Relaxed structures: Sc2TiBiO6

In Sc2TiBiO6, every Ti atom was replaced by Al, Mn, Fe or Ru. Each began in the structure of Sc2TiBiO6, and the atoms and the lattice relaxed within its symmetry.

Sc2FeBiO6 (R3), spin-polarized, relaxed in PBE (Quantum ESPRESSO):
{"group": "R3", "cell": {"a": 5.472, "c": 14.565}, "sites": [["Bi", "3a", 0, 0, 0.9964], ["Fe", "3a", 0, 0, 0.5112], ["O", "9b", 0.0018, 0.6817, 0.1213], ["O", "9b", 0.0801, 0.3629, 0.2819], ["Sc", "3a", 0, 0, 0.2149], ["Sc", "3a", 0, 0, 0.7219]]}

Sc2AlBiO6 (R3), held on the lattice of Sc2TiBiO6, relaxed in PBE (Quantum ESPRESSO):
{"group": "R3", "cell": {"a": 5.501, "c": 14.563}, "sites": [["Al", "3a", 0, 0, 0.4813], ["Bi", "3a", 0, 0, 0.0056], ["O", "9b", 0.0063, 0.6593, 0.2099], ["O", "9b", 0.0392, 0.4141, 0.0563], ["Sc", "3a", 0, 0, 0.2732], ["Sc", "3a", 0, 0, 0.7872]]}
